Relaxed structures: WB2

In WB2, one W atom in 16 was replaced by V, Mn or Ta. All runs used one cell of 48 atoms, in which the atoms and the lattice relaxed.

WB2 (P63/mmc), relaxed in r2SCAN+rVV10:
{"group": "P6_3/mmc", "cell": {"a": 3.008, "c": 13.935}, "sites": [["B", "2b", 0, 0, 0.25], ["B", "2c", "1/3", "2/3", 0.25], ["B", "4f", "1/3", "2/3", 0.0233], ["W", "4f", "1/3", "2/3", 0.6356]]}

WB2 (P63/mmc), relaxed in HISS:
{"group": "P6_3/mmc", "cell": {"a": 2.996, "c": 13.839}, "sites": [["B", "2b", 0, 0, 0.25], ["B", "2c", "1/3", "2/3", 0.25], ["B", "4f", "1/3", "2/3", 0.0236], ["W", "4f", "1/3", "2/3", 0.6358]]}

V substituting for W in WB2 (P63/mmc), 1 in 16, relaxed in r2SCAN:
{"group": "P3m1", "cell": {"a": 6.012, "c": 13.927}, "sites": [["B", "1a", 0, 0, 0.0225], ["B", "1a", 0, 0, 0.2503], ["B", "1a", 0, 0, 0.4806], ["B", "1b", "1/3", "2/3", 0.2508], ["B", "1b", "1/3", "2/3", 0.7497], ["B", "1c", "2/3", "1/3", 0.524], ["B", "1c", "2/3", "1/3", 0.7497], ["B", "1c", "2/3", "1/3", 0.9763], ["B", "3d", 0.0002, 0.5001, 0.2505], ["B", "3d", 0.0005, 0.5003, 0.4777], ["B", "3d", 0.1652, 0.3304, 0.5245], ["B", "3d", 0.1659, 0.3317, 0.7486], ["B", "3d", 0.1667, 0.3333, 0.9761], ["B", "3d", 0.3302, 0.1651, 0.7471], ["B", "3d", 0.3333, 0.1666, 0.2504], ["B", "3d", 0.5, 0, 0.0227], ["V", "1a", 0, 0, 0.6372], ["W", "1a", 0, 0, 0.8633], ["W", "1c", "2/3", "1/3", 0.1355], ["W", "1c", "2/3", "1/3", 0.365], ["W", "3d", 0.0004, 0.5002, 0.6359], ["W", "3d", 0.1662, 0.3324, 0.3654], ["W", "3d", 0.1667, 0.3334, 0.1355], ["W", "3d", 0.5, 0, 0.8639]]}

V substituting for W in WB2 (P63/mmc), 1 in 16, relaxed in PBEsol:
{"group": "P3m1", "cell": {"a": 5.992, "c": 13.902}, "sites": [["B", "1a", 0, 0, 0.0227], ["B", "1a", 0, 0, 0.2503], ["B", "1a", 0, 0, 0.4806], ["B", "1b", "1/3", "2/3", 0.2508], ["B", "1b", "1/3", "2/3", 0.7497], ["B", "1c", "2/3", "1/3", 0.5241], ["B", "1c", "2/3", "1/3", 0.7497], ["B", "1c", "2/3", "1/3", 0.9761], ["B", "3d", 0, 0.5, 0.0228], ["B", "3d", 0.0002, 0.5001, 0.2505], ["B", "3d", 0.0006, 0.5003, 0.4776], ["B", "3d", 0.1651, 0.3303, 0.5248], ["B", "3d", 0.1659, 0.3317, 0.7485], ["B", "3d", 0.1666, 0.3333, 0.976], ["B", "3d", 0.3303, 0.1652, 0.7471], ["B", "3d", 0.3333, 0.1666, 0.2504], ["V", "1a", 0, 0, 0.6375], ["W", "1a", 0, 0, 0.8632], ["W", "1c", "2/3", "1/3", 0.1355], ["W", "1c", "2/3", "1/3", 0.365], ["W", "3d", 0.0004, 0.5002, 0.6359], ["W", "3d", 0.1662, 0.3324, 0.3654], ["W", "3d", 0.1667, 0.3334, 0.1355], ["W", "3d", 0.5, 0.0001, 0.8638]]}

V substituting for W in WB2 (P63/mmc), 1 in 16, relaxed in r2SCAN+rVV10:
{"group": "P3m1", "cell": {"a": 6.003, "c": 13.912}, "sites": [["B", "1a", 0, 0, 0.0226], ["B", "1a", 0, 0, 0.2503], ["B", "1a", 0, 0, 0.4806], ["B", "1b", "1/3", "2/3", 0.2508], ["B", "1b", "1/3", "2/3", 0.7497], ["B", "1c", "2/3", "1/3", 0.524], ["B", "1c", "2/3", "1/3", 0.7497], ["B", "1c", "2/3", "1/3", 0.9762], ["B", "3d", 0.0002, 0.5001, 0.2505], ["B", "3d", 0.0005, 0.5003, 0.4777], ["B", "3d", 0.1652, 0.3303, 0.5246], ["B", "3d", 0.1659, 0.3317, 0.7486], ["B", "3d", 0.1667, 0.3333, 0.9761], ["B", "3d", 0.3302, 0.1651, 0.7471], ["B", "3d", 0.3333, 0.1666, 0.2504], ["B", "3d", 0.5, 0, 0.0228], ["V", "1a", 0, 0, 0.6373], ["W", "1a", 0, 0, 0.8633], ["W", "1c", "2/3", "1/3", 0.1355], ["W", "1c", "2/3", "1/3", 0.365], ["W", "3d", 0.0004, 0.5002, 0.636], ["W", "3d", 0.1662, 0.3324, 0.3653], ["W", "3d", 0.1667, 0.3334, 0.1355], ["W", "3d", 0.5, 0.0001, 0.8639]]}

V substituting for W in WB2 (P63/mmc), 1 in 16, relaxed in HISS:
{"group": "P3m1", "cell": {"a": 5.978, "c": 13.808}, "sites": [["B", "1a", 0, 0, 0.0227], ["B", "1a", 0, 0, 0.2502], ["B", "1a", 0, 0, 0.4801], ["B", "1b", "1/3", "2/3", 0.2508], ["B", "1b", "1/3", "2/3", 0.7496], ["B", "1c", "2/3", "1/3", 0.5242], ["B", "1c", "2/3", "1/3", 0.7497], ["B", "1c", "2/3", "1/3", 0.976], ["B", "3d", 0.0002, 0.5001, 0.2505], ["B", "3d", 0.0005, 0.5003, 0.4776], ["B", "3d", 0.1647, 0.3295, 0.5252], ["B", "3d", 0.1658, 0.3316, 0.7484], ["B", "3d", 0.1667, 0.3334, 0.9758], ["B", "3d", 0.3298, 0.1649, 0.7468], ["B", "3d", 0.3332, 0.1666, 0.2504], ["B", "3d", 0.5, 0, 0.0229], ["V", "1a", 0, 0, 0.6376], ["W", "1a", 0, 0, 0.8629], ["W", "1c", "2/3", "1/3", 0.1358], ["W", "1c", "2/3", "1/3", 0.3648], ["W", "3d", 0.0001, 0.5001, 0.8636], ["W", "3d", 0.0002, 0.5001, 0.6363], ["W", "3d", 0.1661, 0.3322, 0.3652], ["W", "3d", 0.1667, 0.3333, 0.1358]]}

V substituting for W in WB2 (P63/mmc), 1 in 16, relaxed in HSE06:
{"group": "P3m1", "cell": {"a": 5.998, "c": 13.871}, "sites": [["B", "1a", 0, 0, 0.0228], ["B", "1a", 0, 0, 0.2503], ["B", "1a", 0, 0, 0.4803], ["B", "1b", "1/3", "2/3", 0.2508], ["B", "1b", "1/3", "2/3", 0.7496], ["B", "1c", "2/3", "1/3", 0.5242], ["B", "1c", "2/3", "1/3", 0.7497], ["B", "1c", "2/3", "1/3", 0.9759], ["B", "3d", 0.0002, 0.5001, 0.2505], ["B", "3d", 0.0005, 0.5003, 0.4775], ["B", "3d", 0.1649, 0.3298, 0.5251], ["B", "3d", 0.1658, 0.3316, 0.7485], ["B", "3d", 0.1667, 0.3333, 0.9758], ["B", "3d", 0.33, 0.165, 0.7469], ["B", "3d", 0.3333, 0.1666, 0.2504], ["B", "3d", 0.5, 0, 0.023], ["V", "1a", 0, 0, 0.6374], ["W", "1a", 0, 0, 0.8631], ["W", "1c", "2/3", "1/3", 0.1356], ["W", "1c", "2/3", "1/3", 0.365], ["W", "3d", 0, 0.5, 0.8638], ["W", "3d", 0.0002, 0.5001, 0.6361], ["W", "3d", 0.1662, 0.3323, 0.3653], ["W", "3d", 0.1667, 0.3334, 0.1356]]}

Mn substituting for W in WB2 (P63/mmc), 1 in 16, relaxed in r2SCAN:
{"group": "P3m1", "cell": {"a": 6.007, "c": 13.904}, "sites": [["B", "1a", 0, 0, 0.0224], ["B", "1a", 0, 0, 0.2497], ["B", "1a", 0, 0, 0.481], ["B", "1b", "1/3", "2/3", 0.2515], ["B", "1b", "1/3", "2/3", 0.7498], ["B", "1c", "2/3", "1/3", 0.5243], ["B", "1c", "2/3", "1/3", 0.7501], ["B", "1c", "2/3", "1/3", 0.9767], ["B", "3d", 0.0001, 0.5, 0.0227], ["B", "3d", 0.0002, 0.5001, 0.4777], ["B", "3d", 0.0005, 0.5002, 0.2508], ["B", "3d", 0.1654, 0.3308, 0.5251], ["B", "3d", 0.1657, 0.3313, 0.7482], ["B", "3d", 0.1668, 0.3335, 0.976], ["B", "3d", 0.3295, 0.1648, 0.7468], ["B", "3d", 0.3329, 0.1665, 0.2503], ["Mn", "1a", 0, 0, 0.6341], ["W", "1a", 0, 0, 0.8623], ["W", "1c", "2/3", "1/3", 0.1359], ["W", "1c", "2/3", "1/3", 0.365], ["W", "3d", 0.0003, 0.5001, 0.6359], ["W", "3d", 0.0019, 0.501, 0.8636], ["W", "3d", 0.1646, 0.3291, 0.3665], ["W", "3d", 0.1668, 0.3336, 0.1355]]}

Mn substituting for W in WB2 (P63/mmc), 1 in 16, relaxed in PBEsol:
{"group": "P3m1", "cell": {"a": 5.987, "c": 13.879}, "sites": [["B", "1a", 0, 0, 0.0225], ["B", "1a", 0, 0, 0.2497], ["B", "1a", 0, 0, 0.4808], ["B", "1b", "1/3", "2/3", 0.2515], ["B", "1b", "1/3", "2/3", 0.7497], ["B", "1c", "2/3", "1/3", 0.5244], ["B", "1c", "2/3", "1/3", 0.7499], ["B", "1c", "2/3", "1/3", 0.9765], ["B", "3d", 0.0001, 0.5, 0.0228], ["B", "3d", 0.0003, 0.5002, 0.4777], ["B", "3d", 0.0004, 0.5002, 0.2508], ["B", "3d", 0.1653, 0.3306, 0.5253], ["B", "3d", 0.1656, 0.3313, 0.7481], ["B", "3d", 0.1667, 0.3335, 0.9759], ["B", "3d", 0.3295, 0.1648, 0.7469], ["B", "3d", 0.3329, 0.1665, 0.2503], ["Mn", "1a", 0, 0, 0.6344], ["W", "1a", 0, 0, 0.8624], ["W", "1c", "2/3", "1/3", 0.1358], ["W", "1c", "2/3", "1/3", 0.3649], ["W", "3d", 0.0003, 0.5001, 0.6359], ["W", "3d", 0.0018, 0.5009, 0.8635], ["W", "3d", 0.1646, 0.3291, 0.3664], ["W", "3d", 0.1667, 0.3335, 0.1355]]}

Mn substituting for W in WB2 (P63/mmc), 1 in 16, relaxed in r2SCAN+rVV10:
{"group": "P3m1", "cell": {"a": 5.998, "c": 13.889}, "sites": [["B", "1a", 0, 0, 0.0224], ["B", "1a", 0, 0, 0.2497], ["B", "1a", 0, 0, 0.4809], ["B", "1b", "1/3", "2/3", 0.2515], ["B", "1b", "1/3", "2/3", 0.7498], ["B", "1c", "2/3", "1/3", 0.5244], ["B", "1c", "2/3", "1/3", 0.7501], ["B", "1c", "2/3", "1/3", 0.9766], ["B", "3d", 0.0001, 0.5, 0.0227], ["B", "3d", 0.0002, 0.5001, 0.4777], ["B", "3d", 0.0005, 0.5002, 0.2508], ["B", "3d", 0.1654, 0.3307, 0.5252], ["B", "3d", 0.1657, 0.3313, 0.7482], ["B", "3d", 0.1668, 0.3335, 0.976], ["B", "3d", 0.3295, 0.1647, 0.7468], ["B", "3d", 0.3329, 0.1665, 0.2503], ["Mn", "1a", 0, 0, 0.6342], ["W", "1a", 0, 0, 0.8623], ["W", "1c", "2/3", "1/3", 0.1359], ["W", "1c", "2/3", "1/3", 0.3649], ["W", "3d", 0.0003, 0.5001, 0.6359], ["W", "3d", 0.0018, 0.5009, 0.8635], ["W", "3d", 0.1646, 0.3292, 0.3664], ["W", "3d", 0.1668, 0.3335, 0.1355]]}

Mn substituting for W in WB2 (P63/mmc), 1 in 16, relaxed in HISS:
{"group": "P3m1", "cell": {"a": 5.973, "c": 13.797}, "sites": [["B", "1a", 0, 0, 0.0225], ["B", "1a", 0, 0, 0.2504], ["B", "1a", 0, 0, 0.4793], ["B", "1b", "1/3", "2/3", 0.2505], ["B", "1b", "1/3", "2/3", 0.75], ["B", "1c", "2/3", "1/3", 0.5247], ["B", "1c", "2/3", "1/3", 0.75], ["B", "1c", "2/3", "1/3", 0.9767], ["B", "3d", 0, 0.5, 0.4775], ["B", "3d", 0.0004, 0.5002, 0.2507], ["B", "3d", 0.1653, 0.3306, 0.5253], ["B", "3d", 0.1668, 0.3337, 0.7493], ["B", "3d", 0.1671, 0.3342, 0.9757], ["B", "3d", 0.3295, 0.1647, 0.7461], ["B", "3d", 0.333, 0.1665, 0.2504], ["B", "3d", 0.5001, 0.0001, 0.023], ["Mn", "1a", 0, 0, 0.6336], ["W", "1a", 0, 0, 0.8603], ["W", "1c", "2/3", "1/3", 0.1363], ["W", "1c", "2/3", "1/3", 0.3647], ["W", "3d", 0.0009, 0.5005, 0.6364], ["W", "3d", 0.0029, 0.5014, 0.8639], ["W", "3d", 0.1657, 0.3314, 0.366], ["W", "3d", 0.1666, 0.3332, 0.1358]]}

Mn substituting for W in WB2 (P63/mmc), 1 in 16, relaxed in HSE06:
{"group": "P3m1", "cell": {"a": 5.995, "c": 13.844}, "sites": [["B", "1a", 0, 0, 0.0226], ["B", "1a", 0, 0, 0.25], ["B", "1a", 0, 0, 0.4802], ["B", "1b", "1/3", "2/3", 0.2509], ["B", "1b", "1/3", "2/3", 0.7499], ["B", "1c", "2/3", "1/3", 0.5247], ["B", "1c", "2/3", "1/3", 0.75], ["B", "1c", "2/3", "1/3", 0.9765], ["B", "3d", 0, 0.5, 0.023], ["B", "3d", 0.0001, 0.5, 0.4774], ["B", "3d", 0.0005, 0.5002, 0.2508], ["B", "3d", 0.1653, 0.3305, 0.5256], ["B", "3d", 0.1661, 0.3322, 0.7484], ["B", "3d", 0.1669, 0.3338, 0.9756], ["B", "3d", 0.3298, 0.1649, 0.7466], ["B", "3d", 0.333, 0.1665, 0.2504], ["Mn", "1a", 0, 0, 0.6349], ["W", "1a", 0, 0, 0.861], ["W", "1c", "2/3", "1/3", 0.1361], ["W", "1c", "2/3", "1/3", 0.3648], ["W", "3d", 0.0005, 0.5002, 0.6361], ["W", "3d", 0.0021, 0.5011, 0.8636], ["W", "3d", 0.1651, 0.3301, 0.3664], ["W", "3d", 0.1666, 0.3333, 0.1356]]}

Ta substituting for W in WB2 (P63/mmc), 1 in 16, relaxed in r2SCAN:
{"group": "P3m1", "cell": {"a": 6.025, "c": 13.994}, "sites": [["B", "1a", 0, 0, 0.0233], ["B", "1a", 0, 0, 0.2495], ["B", "1a", 0, 0, 0.4758], ["B", "1b", "1/3", "2/3", 0.2497], ["B", "1b", "1/3", "2/3", 0.7501], ["B", "1c", "2/3", "1/3", 0.5231], ["B", "1c", "2/3", "1/3", 0.7501], ["B", "1c", "2/3", "1/3", 0.9768], ["B", "3d", 0.0005, 0.5002, 0.4767], ["B", "3d", 0.1667, 0.3333, 0.9771], ["B", "3d", 0.167, 0.3341, 0.7513], ["B", "3d", 0.1673, 0.3345, 0.5217], ["B", "3d", 0.3335, 0.1667, 0.2498], ["B", "3d", 0.3336, 0.1668, 0.7504], ["B", "3d", 0.5, 0.0001, 0.2497], ["B", "3d", 0.5, 0.0001, 0.0234], ["Ta", "1a", 0, 0, 0.6359], ["W", "1a", 0, 0, 0.8652], ["W", "1c", "2/3", "1/3", 0.1356], ["W", "1c", "2/3", "1/3", 0.3647], ["W", "3d", 0.0003, 0.5001, 0.6354], ["W", "3d", 0.1668, 0.3336, 0.1355], ["W", "3d", 0.167, 0.334, 0.3635], ["W", "3d", 0.5001, 0.0002, 0.8653]]}

Ta substituting for W in WB2 (P63/mmc), 1 in 16, relaxed in PBEsol:
{"group": "P3m1", "cell": {"a": 6.006, "c": 13.968}, "sites": [["B", "1a", 0, 0, 0.0235], ["B", "1a", 0, 0, 0.2496], ["B", "1a", 0, 0, 0.4757], ["B", "1b", "1/3", "2/3", 0.2497], ["B", "1b", "1/3", "2/3", 0.7501], ["B", "1c", "2/3", "1/3", 0.5232], ["B", "1c", "2/3", "1/3", 0.7502], ["B", "1c", "2/3", "1/3", 0.9767], ["B", "3d", 0.0004, 0.5002, 0.4766], ["B", "3d", 0.1666, 0.3333, 0.977], ["B", "3d", 0.167, 0.3341, 0.7512], ["B", "3d", 0.1673, 0.3346, 0.5219], ["B", "3d", 0.3335, 0.1667, 0.2498], ["B", "3d", 0.3337, 0.1668, 0.7504], ["B", "3d", 0.5, 0.0001, 0.0236], ["B", "3d", 0.5, 0.0001, 0.2497], ["Ta", "1a", 0, 0, 0.6361], ["W", "1a", 0, 0, 0.8651], ["W", "1c", "2/3", "1/3", 0.1356], ["W", "1c", "2/3", "1/3", 0.3647], ["W", "3d", 0.0003, 0.5002, 0.6355], ["W", "3d", 0.1668, 0.3336, 0.1355], ["W", "3d", 0.167, 0.334, 0.3636], ["W", "3d", 0.5001, 0.0003, 0.8652]]}

Ta substituting for W in WB2 (P63/mmc), 1 in 16, relaxed in r2SCAN+rVV10:
{"group": "P3m1", "cell": {"a": 6.016, "c": 13.979}, "sites": [["B", "1a", 0, 0, 0.0234], ["B", "1a", 0, 0, 0.2496], ["B", "1a", 0, 0, 0.4758], ["B", "1b", "1/3", "2/3", 0.2497], ["B", "1b", "1/3", "2/3", 0.7501], ["B", "1c", "2/3", "1/3", 0.5232], ["B", "1c", "2/3", "1/3", 0.7501], ["B", "1c", "2/3", "1/3", 0.9767], ["B", "3d", 0.0005, 0.5002, 0.4767], ["B", "3d", 0.1667, 0.3333, 0.9771], ["B", "3d", 0.167, 0.3341, 0.7513], ["B", "3d", 0.1673, 0.3345, 0.5218], ["B", "3d", 0.3335, 0.1667, 0.2498], ["B", "3d", 0.3336, 0.1668, 0.7504], ["B", "3d", 0.5, 0.0001, 0.2497], ["B", "3d", 0.5, 0.0001, 0.0235], ["Ta", "1a", 0, 0, 0.6359], ["W", "1a", 0, 0, 0.8652], ["W", "1c", "2/3", "1/3", 0.1357], ["W", "1c", "2/3", "1/3", 0.3647], ["W", "3d", 0.0003, 0.5001, 0.6355], ["W", "3d", 0.1668, 0.3336, 0.1355], ["W", "3d", 0.167, 0.334, 0.3635], ["W", "3d", 0.5001, 0.0002, 0.8653]]}

Ta substituting for W in WB2 (P63/mmc), 1 in 16, relaxed in HISS:
{"group": "P3m1", "cell": {"a": 5.992, "c": 13.884}, "sites": [["B", "1a", 0, 0, 0.0235], ["B", "1a", 0, 0, 0.2495], ["B", "1a", 0, 0, 0.4757], ["B", "1b", "1/3", "2/3", 0.2497], ["B", "1b", "1/3", "2/3", 0.7499], ["B", "1c", "2/3", "1/3", 0.5234], ["B", "1c", "2/3", "1/3", 0.7501], ["B", "1c", "2/3", "1/3", 0.9764], ["B", "3d", 0, 0.5, 0.2498], ["B", "3d", 0.0005, 0.5002, 0.4765], ["B", "3d", 0.1667, 0.3334, 0.9769], ["B", "3d", 0.1671, 0.3341, 0.7513], ["B", "3d", 0.1674, 0.3348, 0.5218], ["B", "3d", 0.3335, 0.1668, 0.2498], ["B", "3d", 0.3336, 0.1668, 0.7505], ["B", "3d", 0.5, 0.0001, 0.0237], ["Ta", "1a", 0, 0, 0.6359], ["W", "1a", 0, 0, 0.8649], ["W", "1c", "2/3", "1/3", 0.136], ["W", "1c", "2/3", "1/3", 0.3645], ["W", "3d", 0.0002, 0.5001, 0.6358], ["W", "3d", 0.1668, 0.3336, 0.1358], ["W", "3d", 0.167, 0.334, 0.3632], ["W", "3d", 0.5001, 0.0001, 0.8651]]}

Ta substituting for W in WB2 (P63/mmc), 1 in 16, relaxed in HSE06:
{"group": "P3m1", "cell": {"a": 6.012, "c": 13.943}, "sites": [["B", "1a", 0, 0, 0.0236], ["B", "1a", 0, 0, 0.2495], ["B", "1a", 0, 0, 0.4756], ["B", "1b", "1/3", "2/3", 0.2497], ["B", "1b", "1/3", "2/3", 0.75], ["B", "1c", "2/3", "1/3", 0.5234], ["B", "1c", "2/3", "1/3", 0.7501], ["B", "1c", "2/3", "1/3", 0.9764], ["B", "3d", 0.0005, 0.5002, 0.4765], ["B", "3d", 0.1667, 0.3334, 0.9768], ["B", "3d", 0.1671, 0.3341, 0.7513], ["B", "3d", 0.1674, 0.3347, 0.5219], ["B", "3d", 0.3335, 0.1668, 0.2498], ["B", "3d", 0.3336, 0.1668, 0.7504], ["B", "3d", 0.5, 0, 0.2498], ["B", "3d", 0.5, 0.0001, 0.0237], ["Ta", "1a", 0, 0, 0.6359], ["W", "1a", 0, 0, 0.8651], ["W", "1c", "2/3", "1/3", 0.1358], ["W", "1c", "2/3", "1/3", 0.3647], ["W", "3d", 0.0002, 0.5001, 0.6356], ["W", "3d", 0.1668, 0.3336, 0.1356], ["W", "3d", 0.167, 0.334, 0.3634], ["W", "3d", 0.5001, 0.0002, 0.8652]]}
